Relaxed structures: Ta2Ru2RhCo3

In Ta2Ru2RhCo3, every Rh atom was replaced by Ni, Ir or Pt. Each began in the structure of Ta2Ru2RhCo3, and the atoms and the lattice relaxed within its symmetry.

Ta2Ru2RhCo3 (C2/m), relaxed in r2SCAN (our DFT code):
{"group": "C2/m", "cell": {"a": 9.132, "b": 5.325, "c": 5.304, "beta": 124.85}, "sites": [["Co", "2c", 0, 0, 0.5], ["Co", "4e", 0.25, 0.25, 0], ["Rh", "2b", 0, 0.5, 0], ["Ru", "4f", 0.25, 0.25, 0.5], ["Ta", "2a", 0, 0, 0], ["Ta", "2d", 0, 0.5, 0.5]]}

Ta2Ru2RhCo3 (C2/m), relaxed in LDA (VASP):
{"group": "C2/m", "cell": {"a": 9.041, "b": 5.268, "c": 5.243, "beta": 124.78}, "sites": [["Co", "2c", 0, 0, 0.5], ["Co", "4e", 0.25, 0.25, 0], ["Rh", "2b", 0, 0.5, 0], ["Ru", "4f", 0.25, 0.25, 0.5], ["Ta", "2a", 0, 0, 0], ["Ta", "2d", 0, 0.5, 0.5]]}

Ta2Ru2RhCo3 (C2/m), relaxed in OFR2 (VASP):
{"group": "C2/m", "cell": {"a": 9.103, "b": 5.31, "c": 5.286, "beta": 124.83}, "sites": [["Co", "2c", 0, 0, 0.5], ["Co", "4e", 0.25, 0.25, 0], ["Rh", "2b", 0, 0.5, 0], ["Ru", "4f", 0.25, 0.25, 0.5], ["Ta", "2a", 0, 0, 0], ["Ta", "2d", 0, 0.5, 0.5]]}

Ta2Ru2RhCo3 (C2/m), relaxed in r2SCAN+SOC (our DFT code):
{"group": "C2/m", "cell": {"a": 9.134, "b": 5.322, "c": 5.302, "beta": 124.84}, "sites": [["Co", "2c", 0, 0, 0.5], ["Co", "4e", 0.25, 0.25, 0], ["Rh", "2b", 0, 0.5, 0], ["Ru", "4f", 0.25, 0.25, 0.5], ["Ta", "2a", 0, 0, 0], ["Ta", "2d", 0, 0.5, 0.5]]}

Ta2Ru2RhCo3 (C2/m), relaxed in HISS+SOC (our DFT code):
{"group": "C2/m", "cell": {"a": 9.1, "b": 5.33, "c": 5.289, "beta": 124.22}, "sites": [["Co", "2c", 0, 0, 0.5], ["Co", "4e", 0.25, 0.25, 0], ["Rh", "2b", 0, 0.5, 0], ["Ru", "4f", 0.25, 0.25, 0.5], ["Ta", "2a", 0, 0, 0], ["Ta", "2d", 0, 0.5, 0.5]]}

Ta2Ru2RhCo3 (C2/m), relaxed in HSE06 (our DFT code):
{"group": "C2/m", "cell": {"a": 9.104, "b": 5.298, "c": 5.282, "beta": 124.74}, "sites": [["Co", "2c", 0, 0, 0.5], ["Co", "4e", 0.25, 0.25, 0], ["Rh", "2b", 0, 0.5, 0], ["Ru", "4f", 0.25, 0.25, 0.5], ["Ta", "2a", 0, 0, 0], ["Ta", "2d", 0, 0.5, 0.5]]}

Ta2Ru2NiCo3 (C2/m), relaxed in r2SCAN (our DFT code):
{"group": "C2/m", "cell": {"a": 9.045, "b": 5.284, "c": 5.255, "beta": 125.47}, "sites": [["Co", "2c", 0, 0, 0.5], ["Co", "4f", 0.25, 0.25, 0.5], ["Ni", "2b", 0, 0.5, 0], ["Ru", "4e", 0.25, 0.25, 0], ["Ta", "2a", 0, 0, 0], ["Ta", "2d", 0, 0.5, 0.5]]}

Ta2Ru2NiCo3 (C2/m), relaxed in r2SCAN+SOC (our DFT code):
{"group": "C2/m", "cell": {"a": 9.044, "b": 5.283, "c": 5.254, "beta": 125.46}, "sites": [["Co", "2c", 0, 0, 0.5], ["Co", "4f", 0.25, 0.25, 0.5], ["Ni", "2b", 0, 0.5, 0], ["Ru", "4e", 0.25, 0.25, 0], ["Ta", "2a", 0, 0, 0], ["Ta", "2d", 0, 0.5, 0.5]]}

Ta2Ru2NiCo3 (C2/m), relaxed in HISS+SOC (our DFT code):
{"group": "C2/m", "cell": {"a": 8.963, "b": 5.331, "c": 5.262, "beta": 125.63}, "sites": [["Co", "2c", 0, 0, 0.5], ["Co", "4e", 0.25, 0.25, 0], ["Ni", "2b", 0, 0.5, 0], ["Ru", "4f", 0.25, 0.25, 0.5], ["Ta", "2a", 0, 0, 0], ["Ta", "2d", 0, 0.5, 0.5]]}

Ta2Ru2NiCo3 (C2/m), relaxed in HSE06 (our DFT code):
{"group": "C2/m", "cell": {"a": 8.974, "b": 5.297, "c": 5.261, "beta": 125.84}, "sites": [["Co", "2c", 0, 0, 0.5], ["Co", "4f", 0.25, 0.25, 0.5], ["Ni", "2b", 0, 0.5, 0], ["Ru", "4e", 0.25, 0.25, 0], ["Ta", "2a", 0, 0, 0], ["Ta", "2d", 0, 0.5, 0.5]]}

Ta2Ru2IrCo3 (C2/m), relaxed in r2SCAN (our DFT code):
{"group": "C2/m", "cell": {"a": 9.132, "b": 5.344, "c": 5.321, "beta": 124.8}, "sites": [["Co", "2c", 0, 0, 0.5], ["Co", "4e", 0.25, 0.25, 0], ["Ir", "2b", 0, 0.5, 0], ["Ru", "4f", 0.25, 0.25, 0.5], ["Ta", "2a", 0, 0, 0], ["Ta", "2d", 0, 0.5, 0.5]]}

Ta2Ru2IrCo3 (C2/m), relaxed in r2SCAN+SOC (our DFT code):
{"group": "C2/m", "cell": {"a": 9.129, "b": 5.345, "c": 5.322, "beta": 124.83}, "sites": [["Co", "2c", 0, 0, 0.5], ["Co", "4e", 0.25, 0.25, 0], ["Ir", "2b", 0, 0.5, 0], ["Ru", "4f", 0.25, 0.25, 0.5], ["Ta", "2a", 0, 0, 0], ["Ta", "2d", 0, 0.5, 0.5]]}

Ta2Ru2IrCo3 (C2/m), relaxed in HISS+SOC (our DFT code):
{"group": "C2/m", "cell": {"a": 9.084, "b": 5.337, "c": 5.313, "beta": 124.3}, "sites": [["Co", "2c", 0, 0, 0.5], ["Co", "4e", 0.25, 0.25, 0], ["Ir", "2b", 0, 0.5, 0], ["Ru", "4f", 0.25, 0.25, 0.5], ["Ta", "2a", 0, 0, 0], ["Ta", "2d", 0, 0.5, 0.5]]}

Ta2Ru2IrCo3 (C2/m), relaxed in HSE06 (our DFT code):
{"group": "C2/m", "cell": {"a": 9.111, "b": 5.315, "c": 5.299, "beta": 124.66}, "sites": [["Co", "2c", 0, 0, 0.5], ["Co", "4e", 0.25, 0.25, 0], ["Ir", "2b", 0, 0.5, 0], ["Ru", "4f", 0.25, 0.25, 0.5], ["Ta", "2a", 0, 0, 0], ["Ta", "2d", 0, 0.5, 0.5]]}

Ta2Ru2PtCo3 (C2/m), relaxed in r2SCAN (our DFT code):
{"group": "C2/m", "cell": {"a": 9.096, "b": 5.385, "c": 5.357, "beta": 125.14}, "sites": [["Co", "2c", 0, 0, 0.5], ["Co", "4e", 0.25, 0.25, 0], ["Pt", "2b", 0, 0.5, 0], ["Ru", "4f", 0.25, 0.25, 0.5], ["Ta", "2a", 0, 0, 0], ["Ta", "2d", 0, 0.5, 0.5]]}

Ta2Ru2PtCo3 (C2/m), relaxed in LDA (VASP):
{"group": "C2/m", "cell": {"a": 9.003, "b": 5.33, "c": 5.302, "beta": 125.09}, "sites": [["Co", "2c", 0, 0, 0.5], ["Co", "4e", 0.25, 0.25, 0], ["Pt", "2b", 0, 0.5, 0], ["Ru", "4f", 0.25, 0.25, 0.5], ["Ta", "2a", 0, 0, 0], ["Ta", "2d", 0, 0.5, 0.5]]}

Ta2Ru2PtCo3 (C2/m), relaxed in OFR2 (VASP):
{"group": "C2/m", "cell": {"a": 9.069, "b": 5.368, "c": 5.339, "beta": 125.11}, "sites": [["Co", "2c", 0, 0, 0.5], ["Co", "4e", 0.25, 0.25, 0], ["Pt", "2b", 0, 0.5, 0], ["Ru", "4f", 0.25, 0.25, 0.5], ["Ta", "2a", 0, 0, 0], ["Ta", "2d", 0, 0.5, 0.5]]}

Ta2Ru2PtCo3 (C2/m), relaxed in r2SCAN+SOC (our DFT code):
{"group": "C2/m", "cell": {"a": 9.091, "b": 5.384, "c": 5.357, "beta": 125.15}, "sites": [["Co", "2c", 0, 0, 0.5], ["Co", "4e", 0.25, 0.25, 0], ["Pt", "2b", 0, 0.5, 0], ["Ru", "4f", 0.25, 0.25, 0.5], ["Ta", "2a", 0, 0, 0], ["Ta", "2d", 0, 0.5, 0.5]]}

Ta2Ru2PtCo3 (C2/m), relaxed in HISS+SOC (our DFT code):
{"group": "C2/m", "cell": {"a": 9.005, "b": 5.42, "c": 5.368, "beta": 124.97}, "sites": [["Co", "2c", 0, 0, 0.5], ["Co", "4e", 0.25, 0.25, 0], ["Pt", "2b", 0, 0.5, 0], ["Ru", "4f", 0.25, 0.25, 0.5], ["Ta", "2a", 0, 0, 0], ["Ta", "2d", 0, 0.5, 0.5]]}

Ta2Ru2PtCo3 (C2/m), relaxed in HSE06 (our DFT code):
{"group": "C2/m", "cell": {"a": 9.039, "b": 5.384, "c": 5.347, "beta": 125.21}, "sites": [["Co", "2c", 0, 0, 0.5], ["Co", "4e", 0.25, 0.25, 0], ["Pt", "2b", 0, 0.5, 0], ["Ru", "4f", 0.25, 0.25, 0.5], ["Ta", "2a", 0, 0, 0], ["Ta", "2d", 0, 0.5, 0.5]]}
